Computed properties of Sc7BiO4Se8 (I4mm)

This crystal was derived from Bi2OS2 (P4/nmm) by replacing 87.5% of the Bi by Sc in an ordered pattern, then replacing S by Se.

VASP relaxed the cell in r2SCAN, with PBE PAW potentials (O, Sc_sv, Se, Bi_d), a 520 eV cutoff, Gaussian smearing of 0.1 eV. A copy was also relaxed with PBEsol (VASP) and the machine-learned potential SevenNet-l3i5.

Computing times, on virtual CPUs of a shared Intel Xeon server
Method | k-points | One run
r2SCAN (VASP) | 7×7×7 | 3.8 min on 16 CPUs
PBEsol (VASP) | 7×7×7 | 3.9 min on 8 CPUs
SevenNet-l3i5 | n/a | under 1 s on 1 CPU
One run is the wall time to compute the 20-atom cell from scratch, at fixed geometry with those k-points, plus any analysis of its bands, orbitals and charges, which differs between methods.

The density of states is a broadened average over interpolated bands, and can be 20% or more from the value at the Fermi level itself. A review of the runs doubts the density of states, as the average over energy may be far from the value at the Fermi level itself, and can even change the other way.

data_Sc7BiO4Se8
_symmetry_space_group_name_H-M 'I4mm'
_symmetry_Int_Tables_number 107
_cell_length_a 5.359
_cell_length_b 5.359
_cell_length_c 27.612
_cell_angle_alpha 90
_cell_angle_beta 90
_cell_angle_gamma 90
loop_
_atom_site_label
_atom_site_fract_x
_atom_site_fract_y
_atom_site_fract_z
O1 0.2452 0.2452 0.2525
Se1 0 0.5 0.455
Se2 0 0 0.0444
Se3 0 0 0.5442
Se4 0 0.5 0.1512
Se5 0 0 0.8472
Se6 0 0 0.3479
Sc1 0 0.5 0.2872
Sc2 0 0 0.2179
Bi1 0 0 0.7044
Sc3 0 0.5 0.0616
Sc4 0 0 0.9366
Sc5 0 0 0.4372

At 0 K, SevenNet-l3i5 finds it unstable, with imaginary vibration at the zone centre (down to 35i cm⁻¹).

Method | Formation energy (eV/atom) | Volume per atom (Å³) | Density of states within 0.4 eV of E_F (states/eV per atom)
r2SCAN | −2.228 | 19.83 | 0.17
PBEsol | −2.023 | 19.23 | 0.21
SevenNet-l3i5 | −1.981 | 20.04 | n/a

It has no band gap in r2SCAN, and the states at the Fermi level are mainly Se p and Sc d.